Crystal record: GdScS3 (Pnma)

The starting structure is Materials Project mp-510490.

VASP relaxed the atoms and the lattice in PBE+U, with PBE PAW potentials (S, Sc_sv, Gd), a 520 eV cutoff, Gaussian smearing of 0.05 eV, U = 6 eV on Gd f and 3×3×4 k-points along the computed cell's own vectors. The spins are collinear and spin–orbit coupling is left out, so no moment has an orbital part. An atom's moment is the part within a sphere round it, so the atoms' moments needn't add up to the cell's. In a test, a search of spin orders like the one below ended with antiparallel spins for three in four known antiferromagnets, and with parallel ones for seven in eight ferromagnets.

Computing times, on virtual CPUs of a shared Intel Xeon server
Method | k-points | Work | Runs | Total CPU time
PBE+U (VASP) | 3×3×4 | 1 cell of 20 atoms, relaxed | 4 | 7.9 h
A total includes any relaxation, mostly from another method's geometry, and further runs for band edges, spin states, other properties or references, whose cells and meshes can differ.

The PBE+U formation energy is against the pure elements, each relaxed by the same method. It includes the fitted corrections of Wang et al. (2021) that the Materials Project uses: −0.503 eV for each S. In a test on known compounds, such values lay typically 0.05 eV per atom from measured enthalpies, and over 0.18 in one case of ten. It doesn't show whether the crystal is stable against other compounds.

Net spin moment of the 20-atom cell: PBE+U gives 28.00 μB
Formation energy: PBE+U gives −2.282 eV/atom
Volume: PBE+U gives 21.78 Å³ per atom

In PBE+U the state given has parallel spins, and a gap at the computed k-points. Its spins started with sizes of 7 μB on Gd. The crystal was first relaxed from a start with parallel spins, and two other patterns of signs were then tried at that geometry. The first state is the one given. The nearest other had antiparallel spins that cancel, and lay within 1 meV per atom of Gd of it, above or below. So small a difference leaves the true order open. The relaxation kept the symmetry of the atoms and their starting spins. Any distortions of under 0.02 Å were then averaged out.

The crystal is orthorhombic (Pnma). Its 20-atom cell in extended XYZ format, in Å:
20
Lattice="7.0792 0 0 0 9.5584 0 0 0 6.4372" pbc="T T T"
S 2.226 4.127 2.079
S 4.853 8.906 4.358
S 2.226 0.652 2.079
S 1.313 5.431 5.297
S 5.766 4.127 1.14
S 3.851 7.169 0.895
S 3.228 2.39 5.542
S 6.767 2.39 4.114
S 1.313 8.906 5.297
S 0.312 7.169 2.324
S 4.853 5.431 4.358
S 5.766 0.652 1.14
Sc 0 4.779 3.219
Sc 3.54 0 0
Sc 3.54 4.779 0
Sc 0 0 3.219
Gd 0.708 2.39 0.254
Gd 6.371 7.169 6.184
Gd 4.247 2.39 2.965
Gd 2.832 7.169 3.472

Spin moments in μB, in the same order of atoms:
PBE+U: −0.02 −0.02 −0.02 −0.02 −0.02 −0.02 −0.02 −0.02 −0.02 −0.02 −0.02 −0.02 0.00 0.00 0.00 0.00 6.86 6.86 6.86 6.86

The measured lattice constant a is 7.0361 Å (Jin et al., 2009), while PBE+U gives 7.079 Å. The measured lattice constant b is 9.4574 Å (Jin et al., 2009), while PBE+U gives 9.558 Å. The measured lattice constant c is 6.3833 Å (Jin et al., 2009), while PBE+U gives 6.437 Å.